Relaxed structures: V2CoPd

Films of V2CoPd with (110) faces were cut to different thicknesses. Each has the bulk's composition, and bare surfaces. Indices refer to the conventional cell of the ordered crystal (P4/mmm). The in-plane lattice was held at the bulk's, and all atoms relaxed.

V2CoPd (P4/mmm), relaxed in r2SCAN+rVV10:
{"group": "P4/mmm", "cell": {"a": 2.608, "c": 7.364}, "sites": [["Co", "1c", 0.5, 0.5, 0], ["Pd", "1d", 0.5, 0.5, 0.5], ["V", "2g", 0, 0, 0.229]]}

The (110) surface of V2CoPd (P4/mmm), 3.7 Å film, relaxed in r2SCAN:
8
Lattice="7.3855 0 0 0 3.6995 0 0 0 14.8385" pbc="T T F"
Pd 3.693 0 6.497
Co 0 0 6.64
V 1.599 1.85 6.58
V 5.787 1.85 6.58
Co 0 1.85 8.199
V 1.599 0 8.259
V 5.787 0 8.259
Pd 3.693 1.85 8.342

The (110) surface of V2CoPd (P4/mmm), 3.7 Å film, relaxed in PBEsol:
8
Lattice="7.3367 0 0 0 3.682 0 0 0 14.8385" pbc="T T F"
Pd 3.668 0 6.505
Co 0 0 6.638
V 1.608 1.841 6.591
V 5.729 1.841 6.591
V 1.608 0 8.248
V 5.729 0 8.248
Co 0 1.841 8.2
Pd 3.668 1.841 8.333

The (110) surface of V2CoPd (P4/mmm), 3.7 Å film, relaxed in r2SCAN+rVV10:
8
Lattice="7.3638 0 0 0 3.6888 0 0 0 14.8385" pbc="T T F"
Pd 3.682 0 6.497
Co 0 0 6.639
V 1.597 1.844 6.575
V 5.767 1.844 6.575
Co 0 1.844 8.2
V 1.597 0 8.263
V 5.767 0 8.263
Pd 3.682 1.844 8.342

The (110) surface of V2CoPd (P4/mmm), 5.5 Å film, relaxed in r2SCAN:
12
Lattice="7.3855 0 0 0 3.6995 0 0 0 16.6771" pbc="T T F"
Pd 3.693 0 6.385
V 1.542 1.85 6.599
V 5.843 1.85 6.599
Co 0 0 6.708
V 1.797 0 8.339
V 5.588 0 8.339
Co 0 1.85 8.339
Pd 3.693 1.85 8.339
Co 0 0 9.97
V 1.542 1.85 10.078
V 5.843 1.85 10.078
Pd 3.693 0 10.292

The (110) surface of V2CoPd (P4/mmm), 5.5 Å film, relaxed in PBEsol:
12
Lattice="7.3367 0 0 0 3.682 0 0 0 16.6771" pbc="T T F"
Pd 3.668 0 6.406
V 1.549 1.841 6.609
V 5.788 1.841 6.609
Co 0 0 6.706
V 1.784 0 8.339
V 5.552 0 8.339
Co 0 1.841 8.339
Pd 3.668 1.841 8.339
Co 0 0 9.971
V 1.549 1.841 10.068
V 5.788 1.841 10.068
Pd 3.668 0 10.271

The (110) surface of V2CoPd (P4/mmm), 5.5 Å film, relaxed in r2SCAN+rVV10:
12
Lattice="7.3638 0 0 0 3.6888 0 0 0 16.6771" pbc="T T F"
Pd 3.682 0 6.389
V 1.538 1.844 6.587
V 5.826 1.844 6.587
Co 0 0 6.709
V 1.792 0 8.339
V 5.572 0 8.339
Co 0 1.844 8.339
Pd 3.682 1.844 8.339
Co 0 0 9.968
V 1.538 1.844 10.09
V 5.826 1.844 10.09
Pd 3.682 0 10.288

The (110) surface of V2CoPd (P4/mmm), 7.4 Å film, relaxed in r2SCAN:
16
Lattice="7.3855 0 0 0 3.6995 0 0 0 18.5156" pbc="T T F"
Pd 3.693 0 6.324
V 1.488 1.85 6.618
V 5.898 1.85 6.618
Co 0 0 6.726
Pd 3.693 1.85 8.211
V 1.783 0 8.364
V 5.603 0 8.364
Co 0 1.85 8.405
Co 0 0 10.11
V 1.783 1.85 10.152
V 5.603 1.85 10.152
Pd 3.693 0 10.305
Co 0 1.85 11.79
V 1.488 0 11.898
V 5.898 0 11.898
Pd 3.693 1.85 12.192

The (110) surface of V2CoPd (P4/mmm), 7.4 Å film, relaxed in PBEsol:
16
Lattice="7.3367 0 0 0 3.682 0 0 0 18.5156" pbc="T T F"
Pd 3.668 0 6.353
V 1.491 1.841 6.625
V 5.846 1.841 6.625
Co 0 0 6.732
Pd 3.668 1.841 8.224
V 1.774 0 8.369
V 5.563 0 8.369
Co 0 1.841 8.415
Co 0 0 10.101
V 1.774 1.841 10.147
V 5.563 1.841 10.147
Pd 3.668 0 10.291
Co 0 1.841 11.784
V 1.491 0 11.89
V 5.846 0 11.89
Pd 3.668 1.841 12.163

The (110) surface of V2CoPd (P4/mmm), 7.4 Å film, relaxed in r2SCAN+rVV10:
16
Lattice="7.3638 0 0 0 3.6888 0 0 0 18.5156" pbc="T T F"
Pd 3.682 0 6.335
V 1.488 1.844 6.61
V 5.876 1.844 6.61
Co 0 0 6.724
Pd 3.682 1.844 8.22
V 1.775 0 8.364
V 5.588 0 8.364
Co 0 1.844 8.406
Co 0 0 10.11
V 1.775 1.844 10.152
V 5.588 1.844 10.152
Pd 3.682 0 10.296
Co 0 1.844 11.791
V 1.488 0 11.906
V 5.876 0 11.906
Pd 3.682 1.844 12.181
